Relaxed structures: ZnCdGa4O8

Biaxial strain was applied to ZnCdGa4O8 in the (001) plane. Positive strain is tensile. The atoms and the rest of the lattice relaxed, so that the only stress is the imposed one.

ZnCdGa4O8 (F-43m), -1.5% biaxial strain in the (001) plane, relaxed in PBEsol (VASP):
{"group": "I-4m2", "cell": {"a": 5.922, "c": 8.673}, "sites": [["Cd", "2c", 0, 0.5, 0.25], ["Ga", "8i", 0, 0.2501, 0.6244], ["O", "8i", 0, 0.2177, 0.3954], ["O", "8i", 0, 0.2709, 0.8608], ["Zn", "2a", 0, 0, 0]]}

ZnCdGa4O8 (F-43m), -3% biaxial strain in the (001) plane, relaxed in PBEsol (VASP):
{"group": "I-4m2", "cell": {"a": 5.832, "c": 8.844}, "sites": [["Cd", "2c", 0, 0.5, 0.25], ["Ga", "8i", 0, 0.2506, 0.624], ["O", "8i", 0, 0.2211, 0.398], ["O", "8i", 0, 0.2678, 0.8586], ["Zn", "2a", 0, 0, 0]]}

ZnCdGa4O8 (F-43m), -4.5% biaxial strain in the (001) plane, relaxed in PBEsol (VASP):
{"group": "I-4m2", "cell": {"a": 5.742, "c": 9.016}, "sites": [["Cd", "2c", 0, 0.5, 0.25], ["Ga", "8i", 0, 0.251, 0.6235], ["O", "8i", 0, 0.2248, 0.4006], ["O", "8i", 0, 0.2645, 0.8566], ["Zn", "2a", 0, 0, 0]]}

ZnCdGa4O8 (F-43m), -4.5% biaxial strain in the (001) plane, other dimensions held, relaxed in PBEsol (VASP):
{"group": "I-4m2", "cell": {"a": 5.742, "c": 8.503}, "sites": [["Cd", "2c", 0, 0.5, 0.25], ["Ga", "8i", 0, 0.2505, 0.625], ["O", "8i", 0, 0.2209, 0.397], ["O", "8i", 0, 0.2667, 0.8597], ["Zn", "2a", 0, 0, 0]]}
